Relaxed structures: NaAlSiO4

The Al and Si atoms of NaAlSiO4 were arranged in different patterns on the sites that they share. All patterns used one cell of 21 atoms with 6 of these sites, and the atoms and the lattice relaxed.

NaAlSiO4 (I-4), I-4 order with 100% unlike pairs, relaxed in HSE06 (VASP):
{"group": "I-4", "cell": {"a": 5.005, "c": 7.521}, "sites": [["Al", "2b", 0, 0, 0.5], ["Na", "2a", 0, 0, 0], ["O", "8g", 0.1255, 0.7353, 0.6275], ["Si", "2d", 0, 0.5, 0.75]]}

NaAlSiO4 (I-4), I-4 order with 100% unlike pairs, relaxed in PBEsol (VASP):
{"group": "I-4", "cell": {"a": 5.007, "c": 7.513}, "sites": [["Al", "2b", 0, 0, 0.5], ["Na", "2a", 0, 0, 0], ["O", "8g", 0.1305, 0.7356, 0.6274], ["Si", "2d", 0, 0.5, 0.75]]}

NaAlSiO4 (I-4), I-4 order with 100% unlike pairs, relaxed in r2SCAN (VASP):
{"group": "I-4", "cell": {"a": 4.983, "c": 7.48}, "sites": [["Al", "2b", 0, 0, 0.5], ["Na", "2a", 0, 0, 0], ["O", "8g", 0.1304, 0.7353, 0.6274], ["Si", "2d", 0, 0.5, 0.75]]}

NaAlSiO4 (C2), relaxed in PBEsol (VASP):
{"group": "C2", "cell": {"a": 7.059, "b": 22.636, "c": 4.999, "beta": 134.89}, "sites": [["Al", "2a", 0, 0.1671, 0], ["Al", "2a", 0, 0.5003, 0], ["Al", "2b", 0, 0.416, 0.5], ["Na", "2a", 0, 0.3478, 0], ["Na", "2a", 0, 0.66, 0], ["Na", "2a", 0, 0.9991, 0], ["O", "4c", 0.1207, 0.7911, 0.8674], ["O", "4c", 0.1296, 0.1258, 0.8636], ["O", "4c", 0.1433, 0.4562, 0.8963], ["O", "4c", 0.2383, 0.711, 0.6113], ["O", "4c", 0.2404, 0.0453, 0.6068], ["O", "4c", 0.2472, 0.8679, 0.3713], ["Si", "2a", 0, 0.8313, 0], ["Si", "2b", 0, 0.0839, 0.5], ["Si", "2b", 0, 0.7502, 0.5]]}

NaAlSiO4 (C2), relaxed in r2SCAN (VASP):
{"group": "C2", "cell": {"a": 7.021, "b": 22.536, "c": 4.973, "beta": 134.87}, "sites": [["Al", "2a", 0, 0.4998, 0], ["Al", "2a", 0, 0.833, 0], ["Al", "2b", 0, 0.0842, 0.5], ["Na", "2a", 0, 0.0005, 0], ["Na", "2a", 0, 0.3396, 0], ["Na", "2a", 0, 0.6514, 0], ["O", "4c", 0.1241, 0.1322, 0.371], ["O", "4c", 0.1271, 0.7891, 0.3891], ["O", "4c", 0.1335, 0.4548, 0.3934], ["O", "4c", 0.2338, 0.3743, 0.8634], ["O", "4c", 0.2466, 0.709, 0.8673], ["O", "4c", 0.247, 0.544, 0.1038], ["Si", "2a", 0, 0.1688, 0], ["Si", "2b", 0, 0.4161, 0.5], ["Si", "2b", 0, 0.7498, 0.5]]}

NaAlSiO4 (I-4), I-4 order with 33% unlike pairs, relaxed in HSE06 (VASP):
{"group": "I-4", "cell": {"a": 5.06, "c": 22.46}, "sites": [["Al", "2b", 0, 0, 0.5], ["Al", "4f", 0, 0.5, 0.5857], ["Na", "2d", 0, 0.5, 0.75], ["Na", "4f", 0, 0.5, 0.0606], ["O", "8g", 0.106, 0.7576, 0.2135], ["O", "8g", 0.1165, 0.7527, 0.8653], ["O", "8g", 0.1331, 0.7509, 0.544], ["Si", "2c", 0, 0.5, 0.25], ["Si", "4e", 0, 0, 0.1692]]}

NaAlSiO4 (I-4), I-4 order with 33% unlike pairs, relaxed in PBEsol (VASP):
{"group": "I-4", "cell": {"a": 5.055, "c": 22.42}, "sites": [["Al", "2d", 0, 0.5, 0.75], ["Al", "4e", 0, 0, 0.1646], ["Na", "2a", 0, 0, 0], ["Na", "4e", 0, 0, 0.3137], ["O", "8g", 0.1128, 0.2577, 0.4634], ["O", "8g", 0.1238, 0.2522, 0.1155], ["O", "8g", 0.1389, 0.2517, 0.7942], ["Si", "2b", 0, 0, 0.5], ["Si", "4f", 0, 0.5, 0.0811]]}

NaAlSiO4 (I-4), I-4 order with 33% unlike pairs, relaxed in r2SCAN (VASP):
{"group": "I-4", "cell": {"a": 5.031, "c": 22.309}, "sites": [["Al", "2b", 0, 0, 0.5], ["Al", "4f", 0, 0.5, 0.5855], ["Na", "2d", 0, 0.5, 0.75], ["Na", "4f", 0, 0.5, 0.0634], ["O", "8g", 0.1128, 0.7576, 0.2134], ["O", "8g", 0.1238, 0.7528, 0.8655], ["O", "8g", 0.1385, 0.7514, 0.5441], ["Si", "2c", 0, 0.5, 0.25], ["Si", "4e", 0, 0, 0.169]]}
